Relaxed structures: GaSe

Biaxial strain was applied to GaSe in the (0001) plane. Positive strain is tensile. The atoms and the rest of the lattice relaxed, so that the only stress is the imposed one.

GaSe (R3m), relaxed in PBE+D3 (GPAW):
{"group": "R3m", "cell": {"a": 3.807, "c": 24.073}, "sites": [["Ga", "3a", 0, 0, 0.0511], ["Ga", "3a", 0, 0, 0.9492], ["Se", "3a", 0, 0, 0.5673], ["Se", "3a", 0, 0, 0.7663]]}

GaSe (R3m), relaxed in optB88-vdW (SIESTA):
{"group": "R3m", "cell": {"a": 3.856, "c": 24.194}, "sites": [["Ga", "3a", 0, 0, 0.0509], ["Ga", "3a", 0, 0, 0.9487], ["Se", "3a", 0, 0, 0.233], ["Se", "3a", 0, 0, 0.4334]]}

GaSe (R3m), -2% biaxial strain in the (0001) plane, relaxed in r2SCAN+D3(BJ) (VASP) (doubtful):
{"group": "R3m", "cell": {"a": 3.679, "c": 24.338}, "sites": [["Ga", "3a", 0, 0, 0.0497], ["Ga", "3a", 0, 0, 0.95], ["Se", "3a", 0, 0, 0.2344], ["Se", "3a", 0, 0, 0.432]]}

GaSe (R3m), -2% biaxial strain in the (0001) plane, relaxed in PBE+D3 (GPAW):
{"group": "R3m", "cell": {"a": 3.731, "c": 24.398}, "sites": [["Ga", "3a", 0, 0, 0.0504], ["Ga", "3a", 0, 0, 0.95], ["Se", "3a", 0, 0, 0.5672], ["Se", "3a", 0, 0, 0.7664]]}

GaSe (R3m), -2% biaxial strain in the (0001) plane, relaxed in optB88-vdW (SIESTA):
{"group": "R3m", "cell": {"a": 3.779, "c": 24.514}, "sites": [["Ga", "3a", 0, 0, 0.0506], ["Ga", "3a", 0, 0, 0.9498], ["Se", "3a", 0, 0, 0.5667], ["Se", "3a", 0, 0, 0.767]]}

GaSe (R3m), -1% biaxial strain in the (0001) plane, relaxed in r2SCAN+D3(BJ) (VASP):
{"group": "R3m", "cell": {"a": 3.716, "c": 24.225}, "sites": [["Ga", "3a", 0, 0, 0.0503], ["Ga", "3a", 0, 0, 0.9501], ["Se", "3a", 0, 0, 0.5683], ["Se", "3a", 0, 0, 0.7654]]}

GaSe (R3m), -1% biaxial strain in the (0001) plane, relaxed in PBE+D3 (GPAW):
{"group": "R3m", "cell": {"a": 3.769, "c": 24.239}, "sites": [["Ga", "3a", 0, 0, 0.0504], ["Ga", "3a", 0, 0, 0.9493], ["Se", "3a", 0, 0, 0.2336], ["Se", "3a", 0, 0, 0.4327]]}

GaSe (R3m), -1% biaxial strain in the (0001) plane, relaxed in optB88-vdW (SIESTA):
{"group": "R3m", "cell": {"a": 3.818, "c": 24.37}, "sites": [["Ga", "3a", 0, 0, 0.0509], ["Ga", "3a", 0, 0, 0.9495], ["Se", "3a", 0, 0, 0.5667], ["Se", "3a", 0, 0, 0.7669]]}

GaSe (R3m), +1% biaxial strain in the (0001) plane, relaxed in r2SCAN+D3(BJ) (VASP):
{"group": "R3m", "cell": {"a": 3.791, "c": 23.918}, "sites": [["Ga", "3a", 0, 0, 0.051], ["Ga", "3a", 0, 0, 0.9494], ["Se", "3a", 0, 0, 0.5684], ["Se", "3a", 0, 0, 0.7652]]}

GaSe (R3m), +1% biaxial strain in the (0001) plane, relaxed in PBE+D3 (GPAW):
{"group": "R3m", "cell": {"a": 3.845, "c": 23.909}, "sites": [["Ga", "3a", 0, 0, 0.0515], ["Ga", "3a", 0, 0, 0.9489], ["Se", "3a", 0, 0, 0.5674], ["Se", "3a", 0, 0, 0.7662]]}

GaSe (R3m), +1% biaxial strain in the (0001) plane, relaxed in optB88-vdW (SIESTA):
{"group": "R3m", "cell": {"a": 3.895, "c": 24.008}, "sites": [["Ga", "3a", 0, 0, 0.0517], ["Ga", "3a", 0, 0, 0.9487], ["Se", "3a", 0, 0, 0.5665], ["Se", "3a", 0, 0, 0.7671]]}

GaSe (R3m), +2% biaxial strain in the (0001) plane, relaxed in r2SCAN+D3(BJ) (VASP) (doubtful):
{"group": "R3m", "cell": {"a": 3.829, "c": 23.716}, "sites": [["Ga", "3a", 0, 0, 0.0511], ["Ga", "3a", 0, 0, 0.9485], ["Se", "3a", 0, 0, 0.2346], ["Se", "3a", 0, 0, 0.4317]]}

GaSe (R3m), +2% biaxial strain in the (0001) plane, relaxed in PBE+D3 (GPAW):
{"group": "R3m", "cell": {"a": 3.883, "c": 23.732}, "sites": [["Ga", "3a", 0, 0, 0.0516], ["Ga", "3a", 0, 0, 0.9481], ["Se", "3a", 0, 0, 0.2338], ["Se", "3a", 0, 0, 0.4326]]}

GaSe (R3m), +2% biaxial strain in the (0001) plane, relaxed in optB88-vdW (SIESTA):
{"group": "R3m", "cell": {"a": 3.933, "c": 23.821}, "sites": [["Ga", "3a", 0, 0, 0.0522], ["Ga", "3a", 0, 0, 0.9482], ["Se", "3a", 0, 0, 0.5665], ["Se", "3a", 0, 0, 0.7671]]}

GaSe (R3m), +2% biaxial strain in the (0001) plane, other dimensions held, relaxed in r2SCAN+D3(BJ) (VASP):
{"group": "R3m", "cell": {"a": 3.829, "c": 24.083}, "sites": [["Ga", "3a", 0, 0, 0.0504], ["Ga", "3a", 0, 0, 0.9492], ["Se", "3a", 0, 0, 0.2359], ["Se", "3a", 0, 0, 0.4305]]}

GaSe (R3m), +2% biaxial strain in the (0001) plane, other dimensions held, relaxed in PBE+D3 (GPAW):
{"group": "R3m", "cell": {"a": 3.883, "c": 24.075}, "sites": [["Ga", "3a", 0, 0, 0.0509], ["Ga", "3a", 0, 0, 0.9487], ["Se", "3a", 0, 0, 0.2349], ["Se", "3a", 0, 0, 0.4314]]}

GaSe (R3m), +2% biaxial strain in the (0001) plane, other dimensions held, relaxed in optB88-vdW (SIESTA):
{"group": "R3m", "cell": {"a": 3.933, "c": 24.198}, "sites": [["Ga", "3a", 0, 0, 0.0515], ["Ga", "3a", 0, 0, 0.9489], ["Se", "3a", 0, 0, 0.5678], ["Se", "3a", 0, 0, 0.7659]]}
